Crystal record: CdHg4S5 (Cm)

The starting structure is that of HgS (F-43m), with 1/5 of the Hg replaced by Cd in one ordered arrangement.

Method
We optimised the atoms and lattice with plane-wave HSE06, keeping the symmetry. For comparison we relaxed it with r2SCAN and the machine-learned potential PET-MAD-S 1.6.

Computing times, on virtual CPUs of a shared AMD EPYC server
Method | k-points | One run
HSE06 | 6×6×6 | 1.8 min on 8 CPUs
r2SCAN | 6×6×6 | 3.6 min on 1 CPU
HSEsol | 4×4×4 | 1.7 min on 2 CPUs
PET-MAD-S 1.6 | n/a | under 1 s on 1 CPU
One run is the wall time to compute the 10-atom cell from scratch, at fixed geometry with those k-points, plus any analysis of its bands, orbitals and charges, which differs between methods.

Spin-orbit coupling is left out of the properties listed below, though the crystal holds Hg. The formation energy's elemental references include the S8 molecule.

Structure
The crystal is monoclinic (Cm). Its primitive cell in POSCAR format:
CdHg4S5
1.0
0 -4.1861 0
-6.9358 2.093 0.0025
-1.8884 2.093 -8.9108
S Cd Hg
5 1 4
Direct
0.8002 0.15 0.4504
0.4011 0.9505 0.8517
0.9996 0.7506 0.2485
0.6004 0.5508 0.6499
0.1989 0.3481 0.0497
0.9995 0.9997 0.9994
0.5996 0.8 0.3992
0.2006 0.6008 0.8005
0.7998 0.3997 0.1998
0.4003 0.1998 0.6009

Properties
Property | Method and value
Band gap (eV) | HSE06 gives 0.68, r2SCAN gives 0.11
Formation energy (eV/atom) | HSE06 gives −0.355, r2SCAN gives −0.346, PET-MAD-S 1.6 gives −0.347
Volume per atom (Å³) | HSE06 gives 25.87, r2SCAN gives 25.91, PET-MAD-S 1.6 gives 26.00
Bulk modulus (GPa) | PET-MAD-S 1.6 gives 55
Shear modulus (GPa) | PET-MAD-S 1.6 gives 12

Stability
At 0 K, PBEsol in a DFT program finds no imaginary vibration at the zone centre.